Relaxed structures: ScRu

In ScRu, every Ru atom was replaced by Ag, Cd or Pt. Each began in the structure of ScRu, and the atoms and the lattice relaxed within its symmetry.

ScRu (Pm-3m), relaxed in PBE+rVV10L (VASP):
{"group": "Pm-3m", "cell": {"a": 3.2}, "sites": [["Ru", "1a", 0, 0, 0], ["Sc", "1b", 0.5, 0.5, 0.5]]}

ScAg (Pm-3m), relaxed in PBE+rVV10L (VASP):
{"group": "Pm-3m", "cell": {"a": 3.421}, "sites": [["Ag", "1a", 0, 0, 0], ["Sc", "1b", 0.5, 0.5, 0.5]]}

ScCd (Pm-3m), relaxed in PBE+rVV10L (VASP):
{"group": "Pm-3m", "cell": {"a": 3.523}, "sites": [["Cd", "1a", 0, 0, 0], ["Sc", "1b", 0.5, 0.5, 0.5]]}

ScPt (Pm-3m), relaxed in PBE+rVV10L (VASP):
{"group": "Pm-3m", "cell": {"a": 3.292}, "sites": [["Pt", "1a", 0, 0, 0], ["Sc", "1b", 0.5, 0.5, 0.5]]}

ScPt (Pm-3m), held on the lattice of ScRu, relaxed in PBE+rVV10L (VASP):
{"group": "Pm-3m", "cell": {"a": 3.2}, "sites": [["Pt", "1a", 0, 0, 0], ["Sc", "1b", 0.5, 0.5, 0.5]]}
